Relaxed structures: Au3CuSn4

In Au3CuSn4, one Sn atom in 16 (next to 3 Au and 3 Cu) was replaced by As or In. All runs used one cell of 32 atoms, in which the atoms and the lattice relaxed.

As substituting for Sn (next to 3 Au and 3 Cu) in Au3CuSn4 (P-3m1), 1 in 16, relaxed in PBE:
{"group": "P3m1", "cell": {"a": 8.704, "c": 10.99}, "sites": [["As", "1a", 0, 0, 0.6058], ["Au", "1c", "2/3", "1/3", 0.2606], ["Au", "1c", "2/3", "1/3", 0.7379], ["Au", "1c", "2/3", "1/3", 0.9997], ["Au", "3d", 0.1643, 0.3286, 0.7385], ["Au", "3d", 0.1667, 0.3334, 0.9998], ["Au", "3d", 0.1679, 0.3358, 0.2621], ["Cu", "1c", "2/3", "1/3", 0.4995], ["Cu", "3d", 0.1586, 0.3171, 0.5023], ["Sn", "1a", 0, 0, 0.1318], ["Sn", "1b", "1/3", "2/3", 0.3937], ["Sn", "1b", "1/3", "2/3", 0.8662], ["Sn", "3d", 0.0002, 0.5001, 0.1292], ["Sn", "3d", 0.0017, 0.5008, 0.6108], ["Sn", "3d", 0.3336, 0.1668, 0.3885], ["Sn", "3d", 0.3336, 0.1668, 0.8703]]}

In substituting for Sn (next to 3 Au and 3 Cu) in Au3CuSn4 (P-3m1), 1 in 16, relaxed in PBE:
{"group": "P3m1", "cell": {"a": 8.713, "c": 10.991}, "sites": [["Au", "1c", "2/3", "1/3", 0.2618], ["Au", "1c", "2/3", "1/3", 0.7387], ["Au", "1c", "2/3", "1/3", 0.9992], ["Au", "3d", 0.1667, 0.3333, 0.2611], ["Au", "3d", 0.1669, 0.3338, 0.0003], ["Au", "3d", 0.1671, 0.3342, 0.7384], ["Cu", "1c", "2/3", "1/3", 0.5], ["Cu", "3d", 0.1675, 0.3349, 0.4998], ["In", "1a", 0, 0, 0.611], ["Sn", "1a", 0, 0, 0.1294], ["Sn", "1b", "1/3", "2/3", 0.3882], ["Sn", "1b", "1/3", "2/3", 0.8721], ["Sn", "3d", 0.3322, 0.1661, 0.3902], ["Sn", "3d", 0.3323, 0.1662, 0.8696], ["Sn", "3d", 0.5001, 0.0002, 0.6107], ["Sn", "3d", 0.5006, 0.0013, 0.1297]]}
